Crystal record: FeSnPb2O6 (R3)

This crystal was derived from FePbO3 (R-3) by replacing 50% of the Fe by Sn in an ordered pattern. Relaxed with r2SCAN+rVV10 (VASP) in place of r2SCAN+rVV10 (our DFT code), this cell has proportions that differ by 2%, so its geometry is uncertain.

Method
The geometry is from r2SCAN+rVV10 (our DFT code, 500 eV cutoff) under symmetry constraints. Single-point runs followed with the hybrid HSE03 (VASP).

Computing times, on virtual CPUs of a shared AMD EPYC server
Method | k-points | One run
r2SCAN+rVV10 (our DFT code) | 7×7×7 | 81 s on 2 CPUs
r2SCAN+rVV10 (VASP) | 7×7×7 | not given
r2SCAN (our DFT code) | 7×7×7 | 2.3 min on 1 CPU
HSE03 (VASP) | 4×4×4 | not given
One run is the wall time to compute the 10-atom cell from scratch, at fixed geometry with those k-points, plus any analysis of its bands, orbitals and charges, which differs between methods.

r2SCAN+rVV10 tends to overstate a metal's moments. HSE03 is the screened hybrid HSE with about the range that was first printed for it, which is shorter than HSE06's. The density of states is a broadened average over interpolated bands, and can be 20% or more from the value at the Fermi level itself. Bulk FeSnPb2O6 was computed with parallel spins. At its relaxed geometry under rVV10, the lower of two antiparallel starts ends within 15 meV per magnetic atom, so the true order is left open. That test may not hold for r2SCAN+rVV10, which finds much larger moments. A review of the runs doubts the spin moment per atom, band gap and formation energy from HSE03 (VASP) and HSE06 (VASP), as the run may have ended in a false, metastable or unconverged electronic or spin state.

Structure
The crystal is trigonal (R3). Its primitive cell in POSCAR format:
FeSnPb2O6
1.0
2.6387 1.5234 6.3402
-2.6387 1.5234 6.3402
0 -3.0469 6.3402
O Sn Fe Pb
6 1 1 2
Direct
0.4207 0.6792 0.0731
0.5638 0.3027 0.9599
0.6792 0.0731 0.4207
0.3027 0.9599 0.5638
0.0731 0.4207 0.6792
0.9599 0.5638 0.3027
0.6659 0.6659 0.6659
0.3342 0.3342 0.3342
0.8843 0.8843 0.8843
0.1163 0.1163 0.1163

Stability
At 0 K, rVV10 in our DFT code finds it unstable, with imaginary vibration at the zone centre (down to 256i cm⁻¹).

Properties
Property | Method and value
Formation energy (eV/atom) | r2SCAN+rVV10 gives −1.478
Spin moment per atom (μB) | r2SCAN+rVV10 gives 0.40, HSE03 gives 0.20
Volume per atom (Å³) | r2SCAN+rVV10 gives 15.29
Density of states within 0.4 eV of E_F (states/eV per atom) | r2SCAN+rVV10 gives 0.21

It has no band gap in r2SCAN+rVV10, and the states at the Fermi level are mainly O p and Fe d. Rev-vdW-DF2 in the program VASP disagrees on the density of states within 0.4 eV of E_F, giving 0.37 states/eV per atom. rVV10 in our DFT code disagrees on the density of states within 0.4 eV of E_F, giving 0.36 states/eV per atom. Local-orbital LDA in the program CP2K has no result, as it didn't converge within the allowed steps. r2SCAN-L in the program VASP has no result, as it failed a test of convergence.